Monoclinic PtPdIr6Si4 from first principles

This crystal was built from PtPdNi6Si4 (Pm; itself made from Ni2Si by substitution) by replacing Ni by Ir.

Structure relaxed by r2SCAN in our DFT code. Also run on that structure: the hybrid HSE06 (our DFT code) and BEEF-vdW (VASP). Relaxed separately: the machine-learned potential PET-OMat-S.

Computing times, on virtual CPUs of a shared AMD EPYC server
Method | k-points | One run
r2SCAN (our DFT code) | 6×8×4 | 2.8 min on 1 CPU
r2SCAN (VASP) | 6×8×4 | not given
BEEF-vdW (VASP) | 6×8×4 | not given
r2SCAN+rVV10 (our DFT code) | 6×8×4 | 2 min on 1 CPU
HSE06 (our DFT code) | 6×8×4 | 2.5 min on 6 CPUs
PET-OMat-S | n/a | 1 s on 1 CPU
One run is the wall time to compute the 12-atom cell from scratch, at fixed geometry with those k-points, plus any analysis of its bands, orbitals and charges, which differs between methods.

HSE06 tends to make a metal's bands too wide and its moments too large, so a GGA is often nearer to measurement. BEEF-vdW is a GGA with nonlocal correlation for dispersion forces, fitted with surface chemistry in mind. The density of states is a broadened average over interpolated bands, and can be 20% or more from the value at the Fermi level itself.

The crystal is monoclinic (Pm). Its primitive cell in POSCAR format:
PtPdIr6Si4
1.0
5.4566 0 0.0015
0 3.9795 0
0.0048 0 7.5494
Si Ir Pd Pt
4 6 1 1
Direct
0.2763 0.5 0.3506
0.7145 0 0.1418
0.2199 0 0.8577
0.7921 0.5 0.6474
0.1483 0 0.1786
0.8474 0.5 0.3222
0.4675 0.5 0.0573
0.9737 0.5 0.9492
0.6625 0 0.8259
0.0253 0 0.5558
0.5271 0 0.4394
0.3453 0.5 0.674

Property | r2SCAN | HSE06 | PET-OMat-S | BEEF-vdW
Formation energy (eV/atom) | −0.509 | n/a | −0.495 | n/a
Volume per atom (Å³) | 13.66 | n/a | 13.98 | n/a
Density of states within 0.4 eV of E_F (states/eV per atom) | 0.47 | 0.35 | n/a | 0.51

It has no band gap in r2SCAN, and the states at the Fermi level are mainly Ir d. It has none in HSE06 either.